Relaxed structures: RuWO5

The amount of N in RuWO5 was varied, by putting it in place of one O atom (next to 2 W) in cells of 28, 14 and 7 atoms. In each cell the atoms and the lattice relaxed.

N substituting for O (next to 2 W) in RuWO5 (Amm2), 5% N, relaxed in PBEsol (VASP):
28
Lattice="1.9975 -3.7425 6.1524 -1.8977 3.7425 6.1839 -7.7861 0.0024 0.063" pbc="T T T"
O -0.966 -0.015 0.835
O -4.861 0.017 0.86
Ru -2.913 0.007 1.228
Ru -6.8 -0.001 1.263
O -6.785 -0.044 3.174
O -2.898 0.001 3.155
W -2.882 -0.014 4.949
O 1.011 -1.902 5.039
W -6.773 0.045 4.972
N -6.773 1.873 5.043
O -2.88 1.872 5.047
O -2.874 -1.84 5.071
O -4.821 -0.015 5.329
O -0.934 -0.011 5.298
O -6.755 -0.014 7.044
O -2.864 0.016 7.019
O -4.806 -1.869 7.428
O -0.913 -1.871 7.383
Ru -4.81 0.005 7.416
Ru -0.911 -0.005 7.38
O -8.687 1.869 7.418
O -4.821 1.877 7.387
O -4.794 0.048 9.327
O -0.895 0 9.307
W -4.776 -0.042 11.124
W -0.882 0.015 11.101
O -6.723 0.019 11.513
O -2.823 0.012 11.482

N substituting for O (next to 2 W) in RuWO5 (Amm2), 10% N, relaxed in PBEsol (VASP):
14
Lattice="-3.8873 3.7155 -0.0015 -3.8873 -3.7155 -0.0015 2.0471 0 6.2064" pbc="T T T"
O -4.863 0.011 0.831
O -0.976 -0.011 0.833
Ru -6.81 0 1.209
Ru -2.923 0 1.21
O -2.904 1.858 1.151
O -2.932 -1.858 1.257
O 0.954 -0.067 3.132
O -2.933 0.067 3.131
W -2.885 -0.016 4.927
W 1.002 0.016 4.928
N -2.773 -1.858 5.008
O -2.556 1.858 5.096
O -0.86 -0.088 5.357
O -4.747 0.088 5.355

N substituting for O (next to 2 W) in RuWO5 (Amm2), 20% N, relaxed in PBEsol (VASP):
7
Lattice="0 -3.7406 0 -3.8564 0 0.0312 1.8777 0 -6.2595" pbc="T T T"
O 0.92 0 -5.405
O -1.005 -1.87 -5.041
Ru -1.005 0 -5.035
O -0.989 0 -3.12
W -0.975 0 -1.317
N -0.973 -1.87 -1.074
O -2.899 0 -0.805
